Tetragonal AgHf2Sb3 from first principles

The starting structure is that of CuHf2Sb3 (P-4m2), with Cu replaced by Ag.

How was it computed?
PBEsol: plane-wave DFT (our DFT code), gave the structure
PET-OMat-S: machine-learned potential, relaxed for itself
r2SCAN: meta-GGA DFT (our DFT code), relaxed for itself
PBE: plane-wave DFT (Quantum ESPRESSO), relaxed for itself

Computing times, on virtual CPUs of a shared Intel Xeon (Granite Rapids) server
Method | k-points | One run
PBEsol (our DFT code) | 9×9×4 | 1.8 min on 1 CPU
PBE (Quantum ESPRESSO) | 9×9×4 | not given
r2SCAN (our DFT code) | 9×9×4 | 1.8 min on 1 CPU
PET-OMat-S | n/a | under 1 s on 1 CPU
One run is the wall time to compute the 6-atom cell from scratch, at fixed geometry with those k-points, plus any analysis of its bands, orbitals and charges, which differs between methods.

The density of states is a broadened average over interpolated bands, and can be 20% or more from the value at the Fermi level itself.

Where are the atoms?
{"space_group": "P-4m2 (No. 115)", "abc_angstrom": [3.952, 3.952, 8.484], "angles": [90, 90, 90], "sites": [["Ag", "1a", 0, 0, 0], ["Sb", "1b", 0.5, 0.5, 0], ["Sb", "2g", 0, 0.5, 0.375], ["Hf", "2g", 0.5, 0, 0.2696]]}

What does the calculation predict?
Property | Method and value
Formation energy (eV/atom) | PBEsol gives −0.384, PET-OMat-S gives −0.308, r2SCAN gives −0.379, PBE gives −0.332
Volume per atom (Å³) | PBEsol gives 22.08, PET-OMat-S gives 22.99, r2SCAN gives 22.79, PBE gives 23.08
Bulk modulus (GPa) | PBEsol gives 104, PET-OMat-S gives 87
Density of states at E_F (states/eV per atom) | PBEsol gives 0.49, r2SCAN gives 0.41, PBE gives 0.48
Shear modulus (GPa) | PBEsol gives 44, PET-OMat-S gives 36
Highest phonon at Γ (cm⁻¹) | PBEsol gives 177, PET-OMat-S gives 165

It has no band gap in PBEsol.

What is known of its stability?
At 0 K, PBEsol finds no imaginary vibration at the zone centre.